Tetragonal Mn4Co5 from first principles

This crystal was modelled from Fe4Co5 (I4/mmm) by replacing Fe by Mn.

We optimised the atoms and lattice with plane-wave r2SCAN, keeping the symmetry. For comparison we relaxed it with the hybrid HSE06 and PBEsol.

Computing times, on virtual CPUs of a shared AMD EPYC server
Method | k-points | One run
r2SCAN | 11×11×11 | 2.8 min on 2 CPUs
PBEsol | 11×11×11 | 2 min on 1 CPU
r2SCAN (second run) | 11×11×11 | 67 s on 2 CPUs
HSE06 | 10×10×10 | 91 s on 16 CPUs
PBEsol+DMFT (w2dynamics) | 12×12×12 | not given
One run is the wall time to compute the 9-atom cell from scratch, at fixed geometry with those k-points, plus any analysis of its bands, orbitals and charges, which differs between methods. DMFT's k-points and times are for primitive cells, which can have fewer atoms, and one run covers its bands and all the iterations of its loop.

r2SCAN tends to overstate a metal's moments. The formation energy's elemental references include antiferromagnetic fcc Mn. HSE06 tends to make a metal's bands too wide and its moments too large, so a GGA is often nearer to measurement. Bulk Mn4Co5 was computed with parallel spins. At its relaxed geometry under PBEsol, the lower of two antiparallel starts ends within 15 meV per magnetic atom, so the true order is left open. That test may not hold for r2SCAN, which finds much larger moments.

The crystal is tetragonal (I4/mmm). Its primitive cell in fractional coordinates:
a, b, c = 2.876, 6.333, 6.333 Å; α, β, γ = 92.95°, 103.12°, 76.88°
Mn 0.6602 0 0.3203
Mn 0.3398 0 0.6797
Mn 0.3398 0.3203 0
Mn 0.6602 0.6797 0
Co 0 0 0
Co 0.6582 0.3418 0.6582
Co 0.3418 0.6582 0.3418
Co 0 0.6582 0.6582
Co 0 0.3418 0.3418

Property | Method and value
Formation energy (eV/atom) | r2SCAN gives −0.121, HSE06 gives −0.167, PBEsol gives 0.117
Spin moment per atom (μB) | r2SCAN gives 2.53, HSE06 gives 2.68, PBEsol gives 1.89
Volume per atom (Å³) | r2SCAN gives 12.16, HSE06 gives 13.17, PBEsol gives 10.95
Bulk modulus (GPa) | r2SCAN gives 147, PBEsol gives 146

It has no band gap in r2SCAN, and the states at the Fermi level are mainly Co d and Mn d. It has none in HSE06 either. The machine-learned potential MACE-MPA-0 has no result, as it relaxes the crystal to another structure. The force field MEAM has no result, as it relaxes the crystal to another structure. Dynamical mean-field theory (PBEsol+DMFT in w2dynamics; U = 7.3 eV and J = 0.88 eV on Co d; U = 6 eV and J = 0.76 eV on Mn d) describes the paramagnet at 600 K. Such results depend on U and J. The paramagnet is a bad metal, in which d electrons of Mn scatter too strongly to form quasiparticles, so it has no mass enhancement. It has unscreened d moments of up to 3.4 μB.

At 0 K, PBEsol finds no imaginary vibration at the zone centre.